Relaxed structures: CoAuSi2

Films of CoAuSi2 with (010) faces were cut to different thicknesses. Each has the bulk's composition, and bare surfaces. Indices refer to the conventional cell of the ordered crystal (Pmc21). The in-plane lattice was held at the bulk's, and all atoms relaxed.

The (010) surface of CoAuSi2 (Pmc21), 6.0 Å film, relaxed in PBE (VASP):
8
Lattice="5.4409 0 0 0 3.4776 0 0 0 18.153" pbc="T T F"
Au 5.297 1.739 6.713
Si 3.612 0 7.264
Si 1.858 1.739 8.21
Co 0.114 0 8.766
Co 2.835 0 9.387
Si 4.579 1.739 9.943
Si 0.892 0 10.889
Au 2.576 1.739 11.44

The (010) surface of CoAuSi2 (Pmc21), 12.0 Å film, relaxed in PBE (VASP):
16
Lattice="5.4409 0 0 0 3.4776 0 0 0 24.1777" pbc="T T F"
Au 5.261 1.739 6.73
Si 3.516 0 7.208
Si 1.844 1.739 8.202
Co 0.069 0 8.759
Co 2.8 0 9.401
Si 4.448 1.739 9.783
Si 0.976 0 10.809
Au 2.85 1.739 11.671
Au 0.129 1.739 12.507
Si 3.696 0 13.369
Si 1.728 1.739 14.394
Co 0.08 0 14.777
Co 2.789 0 15.419
Si 4.565 1.739 15.975
Si 0.796 0 16.97
Au 2.54 1.739 17.447

The (010) surface of CoAuSi2 (Pmc21), 18.1 Å film, relaxed in PBE (VASP):
24
Lattice="5.4409 0 0 0 3.4776 0 0 0 30.2025" pbc="T T F"
Au 5.236 1.739 6.73
Si 3.475 0 7.197
Si 1.824 1.739 8.203
Co 0.047 0 8.754
Co 2.777 0 9.405
Si 4.42 1.739 9.764
Si 0.947 0 10.808
Au 2.836 1.739 11.664
Au 0.123 1.739 12.519
Si 3.687 0 13.349
Si 1.76 1.739 14.375
Co 0.073 0 14.768
Co 2.793 0 15.435
Si 4.48 1.739 15.827
Si 0.966 0 16.853
Au 2.843 1.739 17.684
Au 0.115 1.739 18.539
Si 3.668 0 19.395
Si 1.699 1.739 20.439
Co 0.056 0 20.797
Co 2.768 0 21.449
Si 4.545 1.739 21.999
Si 0.755 0 23.006
Au 2.515 1.739 23.473
